Computed properties of Ta3VPt12 (Fmm2)

Ta3VPt12 was modelled from NbPt3 (Pmmn) by replacing Nb by V, then replacing 75% of the V by Ta in an ordered pattern.

How was it computed?
VASP relaxed the cell in r2SCAN, with PBE PAW potentials (V_sv, Ta_pv, Pt), a 500 eV cutoff, Gaussian smearing of 0.1 eV. A copy was also relaxed with the machine-learned potential PET-OMAD-S.

Computing times, on virtual CPUs of a shared Intel Xeon server
Method | k-points | One run
r2SCAN (VASP) | 6×6×6 | not given
r2SCAN (GPAW) | 6×6×6 | 14 min on 8 CPUs
PET-OMAD-S | n/a | under 1 s on 1 CPU
One run is the wall time to compute the 16-atom cell from scratch, at fixed geometry with those k-points, plus any analysis of its bands, orbitals and charges, which differs between methods.

The density of states is a broadened average over interpolated bands, and can be 20% or more from the value at the Fermi level itself.

Where are the atoms?
data_Ta3VPt12
_symmetry_space_group_name_H-M 'Fmm2'
_symmetry_Int_Tables_number 42
_cell_length_a 9.113
_cell_length_b 11.112
_cell_length_c 9.74
_cell_angle_alpha 90
_cell_angle_beta 90
_cell_angle_gamma 90
loop_
_atom_site_label
_atom_site_fract_x
_atom_site_fract_y
_atom_site_fract_z
Ta1 0.25 0.25 0.4193
Ta2 0 0 0.5801
V1 0 0 0.0786
Pt1 0.2523 0 0.4219
Pt2 0 0.2499 0.0802
Pt3 0.2488 0.1242 0.1665
Pt4 0 0.1236 0.3318
Pt5 0 0.3757 0.3343

What does the calculation predict?
Property | r2SCAN | PET-OMAD-S
Formation energy (eV/atom) | −0.690 | −0.677
Volume per atom (Å³) | 15.41 | 15.12
Bulk modulus (GPa) | n/a | 270
Density of states within 0.4 eV of E_F (states/eV per atom) | 0.60 | n/a

It has no band gap in r2SCAN.

What is known of its stability?
At 0 K, PET-OMAD-S finds no imaginary vibration in a supercell of 64 atoms. Its r2SCAN energy of mixing from VPt3 and TaPt3 in the Pmmn structure is +4 meV/atom.